Relaxed structures: Sr2Ca2Mg

Films of Sr2Ca2Mg with (100) faces were cut to different thicknesses. Each has the bulk's composition, and bare surfaces. Indices refer to the conventional cell of the ordered crystal (I4/mmm). The in-plane lattice was held at the bulk's, and all atoms relaxed.

The (100) surface of Sr2Ca2Mg (I4/mmm), 4.2 Å film, relaxed in PBEsol:
10
Lattice="23.6107 0 0 0 4.1541 0 0 0 15.077" pbc="T T F"
Ca 6.762 2.077 6.259
Ca 16.849 2.077 6.259
Sr 2.322 2.077 6.64
Mg 11.805 2.077 6.591
Sr 21.289 2.077 6.64
Sr 9.483 0 8.437
Sr 14.127 0 8.437
Mg 0 0 8.486
Ca 5.043 0 8.818
Ca 18.567 0 8.818

The (100) surface of Sr2Ca2Mg (I4/mmm), 6.2 Å film, relaxed in PBEsol:
15
Lattice="23.6107 0 0 0 4.1541 0 0 0 17.154" pbc="T T F"
Sr 2.122 2.077 6.5
Mg 11.805 2.077 6.493
Sr 21.489 2.077 6.5
Ca 7.138 2.077 6.588
Ca 16.473 2.077 6.588
Mg 0 0 8.577
Ca 4.762 0 8.577
Sr 9.803 0 8.577
Sr 13.807 0 8.577
Ca 18.849 0 8.577
Ca 7.138 2.077 10.566
Ca 16.473 2.077 10.566
Sr 2.122 2.077 10.654
Mg 11.805 2.077 10.661
Sr 21.489 2.077 10.654

The (100) surface of Sr2Ca2Mg (I4/mmm), 8.3 Å film, relaxed in PBEsol:
20
Lattice="23.6107 0 0 0 4.1541 0 0 0 19.231" pbc="T T F"
Sr 2.275 2.077 6.07
Sr 21.335 2.077 6.07
Ca 7.624 2.077 6.737
Ca 15.987 2.077 6.737
Mg 11.805 2.077 6.992
Mg 0 0 7.872
Ca 4.875 0 8.444
Ca 18.736 0 8.444
Sr 9.849 0 9.158
Sr 13.762 0 9.158
Sr 1.957 2.077 10.073
Sr 21.654 2.077 10.073
Ca 6.93 2.077 10.787
Ca 16.681 2.077 10.787
Mg 11.805 2.077 11.359
Mg 0 0 12.239
Ca 4.181 0 12.494
Ca 19.429 0 12.494
Sr 9.53 0 13.161
Sr 14.081 0 13.161
